Relaxed structures: Ag2ZnSnS4

Biaxial strain was applied to Ag2ZnSnS4 in the (001) plane. Positive strain is tensile. The atoms and the rest of the lattice relaxed, so that the only stress is the imposed one.

Ag2ZnSnS4 (I-42m), relaxed in CAM-B3LYP (our DFT code):
{"group": "I-42m", "cell": {"a": 5.537, "c": 12.291}, "sites": [["Ag", "4d", 0, 0.5, 0.25], ["S", "8i", 0.2472, 0.2472, 0.1122], ["Sn", "2b", 0, 0, 0.5], ["Zn", "2a", 0, 0, 0]]}

Ag2ZnSnS4 (I-42m), relaxed in WC (SIESTA):
{"group": "I-42m", "cell": {"a": 5.494, "c": 12.041}, "sites": [["Ag", "4d", 0, 0.5, 0.25], ["S", "8i", 0.2421, 0.2421, 0.1182], ["Sn", "2b", 0, 0, 0.5], ["Zn", "2a", 0, 0, 0]]}

Ag2ZnSnS4 (I-42m), +0.5% biaxial strain in the (001) plane, relaxed in HSE06 (our DFT code):
{"group": "I-42m", "cell": {"a": 5.542, "c": 12.148}, "sites": [["Ag", "4d", 0, 0.5, 0.25], ["S", "8i", 0.2468, 0.2468, 0.1138], ["Sn", "2b", 0, 0, 0.5], ["Zn", "2a", 0, 0, 0]]}

Ag2ZnSnS4 (I-42m), +0.5% biaxial strain in the (001) plane, relaxed in PBEsol (our DFT code):
{"group": "I-42m", "cell": {"a": 5.501, "c": 11.801}, "sites": [["Ag", "4d", 0, 0.5, 0.25], ["S", "8i", 0.2428, 0.2428, 0.1178], ["Sn", "2b", 0, 0, 0.5], ["Zn", "2a", 0, 0, 0]]}

Ag2ZnSnS4 (I-42m), +0.5% biaxial strain in the (001) plane, relaxed in r2SCAN (our DFT code):
{"group": "I-42m", "cell": {"a": 5.509, "c": 12.125}, "sites": [["Ag", "4d", 0, 0.5, 0.25], ["S", "8i", 0.2445, 0.2445, 0.1146], ["Sn", "2b", 0, 0, 0.5], ["Zn", "2a", 0, 0, 0]]}

Ag2ZnSnS4 (I-42m), +0.5% biaxial strain in the (001) plane, relaxed in BEEF-vdW (VASP):
{"group": "I-42m", "cell": {"a": 5.603, "c": 12.354}, "sites": [["Ag", "4d", 0, 0.5, 0.25], ["S", "8i", 0.2454, 0.2454, 0.1139], ["Sn", "2b", 0, 0, 0.5], ["Zn", "2a", 0, 0, 0]]}

Ag2ZnSnS4 (I-42m), +0.5% biaxial strain in the (001) plane, relaxed in optB86b-vdW (VASP):
{"group": "I-42m", "cell": {"a": 5.525, "c": 12.04}, "sites": [["Ag", "4d", 0, 0.5, 0.25], ["S", "8i", 0.2434, 0.2434, 0.1167], ["Sn", "2b", 0, 0, 0.5], ["Zn", "2a", 0, 0, 0]]}

Ag2ZnSnS4 (I-42m), +0.5% biaxial strain in the (001) plane, relaxed in r2SCAN+rVV10 (our DFT code):
{"group": "I-42m", "cell": {"a": 5.475, "c": 12.084}, "sites": [["Ag", "4d", 0, 0.5, 0.25], ["S", "8i", 0.2439, 0.2439, 0.1151], ["Sn", "2b", 0, 0, 0.5], ["Zn", "2a", 0, 0, 0]]}

Ag2ZnSnS4 (I-42m), +0.5% biaxial strain in the (001) plane, relaxed in CAM-B3LYP (our DFT code):
{"group": "I-42m", "cell": {"a": 5.565, "c": 12.22}, "sites": [["Ag", "4d", 0, 0.5, 0.25], ["S", "8i", 0.2475, 0.2475, 0.1123], ["Sn", "2b", 0, 0, 0.5], ["Zn", "2a", 0, 0, 0]]}

Ag2ZnSnS4 (I-42m), +0.5% biaxial strain in the (001) plane, relaxed in WC (SIESTA):
{"group": "I-42m", "cell": {"a": 5.521, "c": 11.96}, "sites": [["Ag", "4d", 0, 0.5, 0.25], ["S", "8i", 0.2423, 0.2423, 0.1184], ["Sn", "2b", 0, 0, 0.5], ["Zn", "2a", 0, 0, 0]]}

Ag2ZnSnS4 (I-42m), +1% biaxial strain in the (001) plane, relaxed in HSE06 (our DFT code):
{"group": "I-42m", "cell": {"a": 5.57, "c": 12.073}, "sites": [["Ag", "4d", 0, 0.5, 0.25], ["S", "8i", 0.2471, 0.2471, 0.1138], ["Sn", "2b", 0, 0, 0.5], ["Zn", "2a", 0, 0, 0]]}

Ag2ZnSnS4 (I-42m), +1% biaxial strain in the (001) plane, relaxed in PBEsol (our DFT code):
{"group": "I-42m", "cell": {"a": 5.528, "c": 11.721}, "sites": [["Ag", "4d", 0, 0.5, 0.25], ["S", "8i", 0.243, 0.243, 0.1179], ["Sn", "2b", 0, 0, 0.5], ["Zn", "2a", 0, 0, 0]]}

Ag2ZnSnS4 (I-42m), +1% biaxial strain in the (001) plane, relaxed in r2SCAN (our DFT code):
{"group": "I-42m", "cell": {"a": 5.537, "c": 12.047}, "sites": [["Ag", "4d", 0, 0.5, 0.25], ["S", "8i", 0.2446, 0.2446, 0.1147], ["Sn", "2b", 0, 0, 0.5], ["Zn", "2a", 0, 0, 0]]}

Ag2ZnSnS4 (I-42m), +1% biaxial strain in the (001) plane, relaxed in BEEF-vdW (VASP):
{"group": "I-42m", "cell": {"a": 5.631, "c": 12.278}, "sites": [["Ag", "4d", 0, 0.5, 0.25], ["S", "8i", 0.2456, 0.2456, 0.114], ["Sn", "2b", 0, 0, 0.5], ["Zn", "2a", 0, 0, 0]]}

Ag2ZnSnS4 (I-42m), +1% biaxial strain in the (001) plane, relaxed in optB86b-vdW (VASP):
{"group": "I-42m", "cell": {"a": 5.552, "c": 11.96}, "sites": [["Ag", "4d", 0, 0.5, 0.25], ["S", "8i", 0.2436, 0.2436, 0.1168], ["Sn", "2b", 0, 0, 0.5], ["Zn", "2a", 0, 0, 0]]}

Ag2ZnSnS4 (I-42m), +1% biaxial strain in the (001) plane, relaxed in r2SCAN+rVV10 (our DFT code):
{"group": "I-42m", "cell": {"a": 5.502, "c": 12.005}, "sites": [["Ag", "4d", 0, 0.5, 0.25], ["S", "8i", 0.2441, 0.2441, 0.1152], ["Sn", "2b", 0, 0, 0.5], ["Zn", "2a", 0, 0, 0]]}

Ag2ZnSnS4 (I-42m), +1% biaxial strain in the (001) plane, relaxed in CAM-B3LYP (our DFT code):
{"group": "I-42m", "cell": {"a": 5.593, "c": 12.148}, "sites": [["Ag", "4d", 0, 0.5, 0.25], ["S", "8i", 0.2477, 0.2477, 0.1123], ["Sn", "2b", 0, 0, 0.5], ["Zn", "2a", 0, 0, 0]]}

Ag2ZnSnS4 (I-42m), +1% biaxial strain in the (001) plane, relaxed in WC (SIESTA):
{"group": "I-42m", "cell": {"a": 5.548, "c": 11.878}, "sites": [["Ag", "4d", 0, 0.5, 0.25], ["S", "8i", 0.2425, 0.2425, 0.1185], ["Sn", "2b", 0, 0, 0.5], ["Zn", "2a", 0, 0, 0]]}

Ag2ZnSnS4 (I-42m), +1.5% biaxial strain in the (001) plane, relaxed in HSE06 (our DFT code):
{"group": "I-42m", "cell": {"a": 5.597, "c": 11.998}, "sites": [["Ag", "4d", 0, 0.5, 0.25], ["S", "8i", 0.2473, 0.2473, 0.1139], ["Sn", "2b", 0, 0, 0.5], ["Zn", "2a", 0, 0, 0]]}

Ag2ZnSnS4 (I-42m), +1.5% biaxial strain in the (001) plane, relaxed in PBEsol (our DFT code):
{"group": "I-42m", "cell": {"a": 5.556, "c": 11.642}, "sites": [["Ag", "4d", 0, 0.5, 0.25], ["S", "8i", 0.2432, 0.2432, 0.118], ["Sn", "2b", 0, 0, 0.5], ["Zn", "2a", 0, 0, 0]]}

Ag2ZnSnS4 (I-42m), +1.5% biaxial strain in the (001) plane, relaxed in r2SCAN (our DFT code):
{"group": "I-42m", "cell": {"a": 5.564, "c": 11.969}, "sites": [["Ag", "4d", 0, 0.5, 0.25], ["S", "8i", 0.2448, 0.2448, 0.1148], ["Sn", "2b", 0, 0, 0.5], ["Zn", "2a", 0, 0, 0]]}

Ag2ZnSnS4 (I-42m), +1.5% biaxial strain in the (001) plane, relaxed in BEEF-vdW (VASP):
{"group": "I-42m", "cell": {"a": 5.659, "c": 12.202}, "sites": [["Ag", "4d", 0, 0.5, 0.25], ["S", "8i", 0.2458, 0.2458, 0.114], ["Sn", "2b", 0, 0, 0.5], ["Zn", "2a", 0, 0, 0]]}

Ag2ZnSnS4 (I-42m), +1.5% biaxial strain in the (001) plane, relaxed in optB86b-vdW (VASP):
{"group": "I-42m", "cell": {"a": 5.58, "c": 11.879}, "sites": [["Ag", "4d", 0, 0.5, 0.25], ["S", "8i", 0.2438, 0.2438, 0.1169], ["Sn", "2b", 0, 0, 0.5], ["Zn", "2a", 0, 0, 0]]}

Ag2ZnSnS4 (I-42m), +1.5% biaxial strain in the (001) plane, relaxed in r2SCAN+rVV10 (our DFT code):
{"group": "I-42m", "cell": {"a": 5.53, "c": 11.926}, "sites": [["Ag", "4d", 0, 0.5, 0.25], ["S", "8i", 0.2443, 0.2443, 0.1152], ["Sn", "2b", 0, 0, 0.5], ["Zn", "2a", 0, 0, 0]]}

Ag2ZnSnS4 (I-42m), +1.5% biaxial strain in the (001) plane, relaxed in CAM-B3LYP (our DFT code):
{"group": "I-42m", "cell": {"a": 5.62, "c": 12.076}, "sites": [["Ag", "4d", 0, 0.5, 0.25], ["S", "8i", 0.248, 0.248, 0.1124], ["Sn", "2b", 0, 0, 0.5], ["Zn", "2a", 0, 0, 0]]}

Ag2ZnSnS4 (I-42m), +1.5% biaxial strain in the (001) plane, relaxed in WC (SIESTA):
{"group": "I-42m", "cell": {"a": 5.576, "c": 11.796}, "sites": [["Ag", "4d", 0, 0.5, 0.25], ["S", "8i", 0.2427, 0.2427, 0.1186], ["Sn", "2b", 0, 0, 0.5], ["Zn", "2a", 0, 0, 0]]}

Ag2ZnSnS4 (I-42m), +1.5% biaxial strain in the (001) plane, other dimensions held, relaxed in HSE06 (our DFT code):
{"group": "I-42m", "cell": {"a": 5.597, "c": 12.22}, "sites": [["Ag", "4d", 0, 0.5, 0.25], ["S", "8i", 0.2477, 0.2477, 0.1132], ["Sn", "2b", 0, 0, 0.5], ["Zn", "2a", 0, 0, 0]]}

Ag2ZnSnS4 (I-42m), +1.5% biaxial strain in the (001) plane, other dimensions held, relaxed in PBEsol (our DFT code):
{"group": "I-42m", "cell": {"a": 5.556, "c": 11.879}, "sites": [["Ag", "4d", 0, 0.5, 0.25], ["S", "8i", 0.2435, 0.2435, 0.1174], ["Sn", "2b", 0, 0, 0.5], ["Zn", "2a", 0, 0, 0]]}

Ag2ZnSnS4 (I-42m), +1.5% biaxial strain in the (001) plane, other dimensions held, relaxed in r2SCAN (our DFT code):
{"group": "I-42m", "cell": {"a": 5.564, "c": 12.201}, "sites": [["Ag", "4d", 0, 0.5, 0.25], ["S", "8i", 0.2452, 0.2452, 0.1141], ["Sn", "2b", 0, 0, 0.5], ["Zn", "2a", 0, 0, 0]]}

Ag2ZnSnS4 (I-42m), +1.5% biaxial strain in the (001) plane, other dimensions held, relaxed in BEEF-vdW (VASP):
{"group": "I-42m", "cell": {"a": 5.659, "c": 12.429}, "sites": [["Ag", "4d", 0, 0.5, 0.25], ["S", "8i", 0.2462, 0.2462, 0.1133], ["Sn", "2b", 0, 0, 0.5], ["Zn", "2a", 0, 0, 0]]}

Ag2ZnSnS4 (I-42m), +1.5% biaxial strain in the (001) plane, other dimensions held, relaxed in optB86b-vdW (VASP):
{"group": "I-42m", "cell": {"a": 5.58, "c": 12.119}, "sites": [["Ag", "4d", 0, 0.5, 0.25], ["S", "8i", 0.2442, 0.2442, 0.1163], ["Sn", "2b", 0, 0, 0.5], ["Zn", "2a", 0, 0, 0]]}

Ag2ZnSnS4 (I-42m), +1.5% biaxial strain in the (001) plane, other dimensions held, relaxed in r2SCAN+rVV10 (our DFT code):
{"group": "I-42m", "cell": {"a": 5.53, "c": 12.162}, "sites": [["Ag", "4d", 0, 0.5, 0.25], ["S", "8i", 0.2446, 0.2446, 0.1146], ["Sn", "2b", 0, 0, 0.5], ["Zn", "2a", 0, 0, 0]]}

Ag2ZnSnS4 (I-42m), +1.5% biaxial strain in the (001) plane, other dimensions held, relaxed in CAM-B3LYP (our DFT code):
{"group": "I-42m", "cell": {"a": 5.62, "c": 12.293}, "sites": [["Ag", "4d", 0, 0.5, 0.25], ["S", "8i", 0.2483, 0.2483, 0.1117], ["Sn", "2b", 0, 0, 0.5], ["Zn", "2a", 0, 0, 0]]}

Ag2ZnSnS4 (I-42m), +1.5% biaxial strain in the (001) plane, other dimensions held, relaxed in WC (SIESTA):
{"group": "I-42m", "cell": {"a": 5.576, "c": 12.041}, "sites": [["Ag", "4d", 0, 0.5, 0.25], ["S", "8i", 0.243, 0.243, 0.118], ["Sn", "2b", 0, 0, 0.5], ["Zn", "2a", 0, 0, 0]]}
